Relaxed structures: ZrTiO4

In ZrTiO4, every O atom was replaced by S or Se. Each began in the structure of ZrTiO4, and the atoms and the lattice relaxed within its symmetry.

ZrTiO4 (R-3m), unstable to distortion according to a learned potential, relaxed in r2SCAN (VASP):
{"group": "R-3m", "cell": {"a": 3.529, "c": 16.899}, "sites": [["O", "6c", 0, 0, 0.1299], ["O", "6c", 0, 0, 0.3786], ["Ti", "3b", 0, 0, 0.5], ["Zr", "3a", 0, 0, 0]]}

ZrTiS4 (R-3m), unstable to distortion according to a learned potential, relaxed in r2SCAN (VASP):
{"group": "R-3m", "cell": {"a": 4.651, "c": 17.372}, "sites": [["S", "6c", 0, 0, 0.1497], ["S", "6c", 0, 0, 0.3622], ["Ti", "3b", 0, 0, 0.5], ["Zr", "3a", 0, 0, 0]]}

ZrTiS4 (R-3m), unstable to distortion according to a learned potential, relaxed in PBEsol (VASP):
{"group": "R-3m", "cell": {"a": 4.601, "c": 16.817}, "sites": [["S", "6c", 0, 0, 0.1538], ["S", "6c", 0, 0, 0.3585], ["Ti", "3b", 0, 0, 0.5], ["Zr", "3a", 0, 0, 0]]}

ZrTiSe4 (R-3m), unstable to distortion according to a learned potential, relaxed in r2SCAN (VASP):
{"group": "R-3m", "cell": {"a": 4.926, "c": 18.106}, "sites": [["Se", "6c", 0, 0, 0.1504], ["Se", "6c", 0, 0, 0.3602], ["Ti", "3b", 0, 0, 0.5], ["Zr", "3a", 0, 0, 0]]}

ZrTiSe4 (R-3m), unstable to distortion according to a learned potential, relaxed in PBEsol (VASP):
{"group": "R-3m", "cell": {"a": 4.874, "c": 17.613}, "sites": [["Se", "6c", 0, 0, 0.1534], ["Se", "6c", 0, 0, 0.357], ["Ti", "3b", 0, 0, 0.5], ["Zr", "3a", 0, 0, 0]]}
